Relaxed structures: Mn2Ga5

Biaxial strain was applied to Mn2Ga5 in the (001) plane. Positive strain is tensile. The atoms and the rest of the lattice relaxed, so that the only stress is the imposed one.

Mn2Ga5 (P4/mbm), spin-polarized, relaxed in r2SCAN:
{"group": "P4/mbm", "cell": {"a": 8.8, "c": 2.693}, "sites": [["Ga", "2c", 0, 0.5, 0.5], ["Ga", "8j", 0.0642, 0.2065, 0.5], ["Mn", "4g", 0.179, 0.679, 0]]}

Mn2Ga5 (P4/mbm), -1.5% biaxial strain in the (001) plane, spin-polarized, relaxed in r2SCAN:
{"group": "P4/mbm", "cell": {"a": 8.667, "c": 2.705}, "sites": [["Ga", "2c", 0, 0.5, 0.5], ["Ga", "8j", 0.0639, 0.2061, 0.5], ["Mn", "4g", 0.1794, 0.6794, 0]]}

Mn2Ga5 (P4/mbm), -1.5% biaxial strain in the (001) plane, spin-polarized, relaxed in PBEsol:
{"group": "P4/mbm", "cell": {"a": 8.521, "c": 2.663}, "sites": [["Ga", "2c", 0, 0.5, 0.5], ["Ga", "8j", 0.0639, 0.2054, 0.5], ["Mn", "4g", 0.1784, 0.6784, 0]]}

Mn2Ga5 (P4/mbm), -3% biaxial strain in the (001) plane, spin-polarized, relaxed in r2SCAN:
{"group": "P4/mbm", "cell": {"a": 8.535, "c": 2.724}, "sites": [["Ga", "2c", 0, 0.5, 0.5], ["Ga", "8j", 0.0634, 0.2057, 0.5], ["Mn", "4g", 0.1797, 0.6797, 0]]}

Mn2Ga5 (P4/mbm), -3% biaxial strain in the (001) plane, spin-polarized, relaxed in PBEsol:
{"group": "P4/mbm", "cell": {"a": 8.391, "c": 2.68}, "sites": [["Ga", "2c", 0, 0.5, 0.5], ["Ga", "8j", 0.0636, 0.205, 0.5], ["Mn", "4g", 0.1785, 0.6785, 0]]}

Mn2Ga5 (P4/mbm), -4.5% biaxial strain in the (001) plane, spin-polarized, relaxed in r2SCAN:
{"group": "P4/mbm", "cell": {"a": 8.403, "c": 2.751}, "sites": [["Ga", "2c", 0, 0.5, 0.5], ["Ga", "8j", 0.063, 0.2053, 0.5], ["Mn", "4g", 0.1799, 0.6799, 0]]}

Mn2Ga5 (P4/mbm), -4.5% biaxial strain in the (001) plane, spin-polarized, relaxed in PBEsol:
{"group": "P4/mbm", "cell": {"a": 8.261, "c": 2.698}, "sites": [["Ga", "2c", 0, 0.5, 0.5], ["Ga", "8j", 0.0634, 0.2046, 0.5], ["Mn", "4g", 0.1786, 0.6786, 0]]}

Mn2Ga5 (P4/mbm), -4.5% biaxial strain in the (001) plane, other dimensions held, spin-polarized, relaxed in r2SCAN:
{"group": "P4/mbm", "cell": {"a": 8.403, "c": 2.693}, "sites": [["Ga", "2c", 0, 0.5, 0.5], ["Ga", "8j", 0.063, 0.2053, 0.5], ["Mn", "4g", 0.1798, 0.6798, 0]]}

Mn2Ga5 (P4/mbm), -4.5% biaxial strain in the (001) plane, other dimensions held, spin-polarized, relaxed in PBEsol:
{"group": "P4/mbm", "cell": {"a": 8.261, "c": 2.648}, "sites": [["Ga", "2c", 0, 0.5, 0.5], ["Ga", "8j", 0.0631, 0.2044, 0.5], ["Mn", "4g", 0.1786, 0.6786, 0]]}
